Relaxed structures: K3Cl2Br

Biaxial strain was applied to K3Cl2Br in the (0001) plane. Positive strain is tensile. Indices refer to the conventional cell of the ordered crystal (P-3m1). On the cubic axes of the simpler crystal in which Cl and Br aren't told apart, (0001) is of the type {111}. The atoms and the rest of the lattice relaxed, so that the only stress is the imposed one.

K3Cl2Br (P-3m1), relaxed in PBE (GPAW):
{"group": "P-3m1", "cell": {"a": 5.451, "c": 6.895}, "sites": [["Br", "1b", 0, 0, 0.5], ["Cl", "2d", "1/3", "2/3", 0.8402], ["K", "1a", 0, 0, 0], ["K", "2d", "1/3", "2/3", 0.3189]]}

K3Cl2Br (P-3m1), -2% biaxial strain in the (0001) plane, relaxed in PBE (GPAW) (doubtful):
{"group": "P-3m1", "cell": {"a": 5.338, "c": 7.292}, "sites": [["Br", "1b", 0, 0, 0.5], ["Cl", "2d", "1/3", "2/3", 0.846], ["K", "1a", 0, 0, 0], ["K", "2d", "1/3", "2/3", 0.3117]]}

K3Cl2Br (P-3m1), -1% biaxial strain in the (0001) plane, relaxed in PBE (GPAW):
{"group": "P-3m1", "cell": {"a": 5.393, "c": 7.062}, "sites": [["Br", "1b", 0, 0, 0.5], ["Cl", "2d", "1/3", "2/3", 0.8428], ["K", "1a", 0, 0, 0], ["K", "2d", "1/3", "2/3", 0.3156]]}

K3Cl2Br (P-3m1), +1% biaxial strain in the (0001) plane, relaxed in PBE (GPAW):
{"group": "P-3m1", "cell": {"a": 5.502, "c": 6.786}, "sites": [["Br", "1b", 0, 0, 0.5], ["Cl", "2d", "1/3", "2/3", 0.8385], ["K", "1a", 0, 0, 0], ["K", "2d", "1/3", "2/3", 0.3213]]}

K3Cl2Br (P-3m1), +2% biaxial strain in the (0001) plane, relaxed in PBE (GPAW):
{"group": "P-3m1", "cell": {"a": 5.556, "c": 6.696}, "sites": [["Br", "1b", 0, 0, 0.5], ["Cl", "2d", "1/3", "2/3", 0.8372], ["K", "1a", 0, 0, 0], ["K", "2d", "1/3", "2/3", 0.3232]]}

K3Cl2Br (P-3m1), +2% biaxial strain in the (0001) plane, other dimensions held, relaxed in PBE (GPAW):
{"group": "P-3m1", "cell": {"a": 5.556, "c": 6.906}, "sites": [["Br", "1b", 0, 0, 0.5], ["Cl", "2d", "1/3", "2/3", 0.8402], ["K", "1a", 0, 0, 0], ["K", "2d", "1/3", "2/3", 0.3194]]}
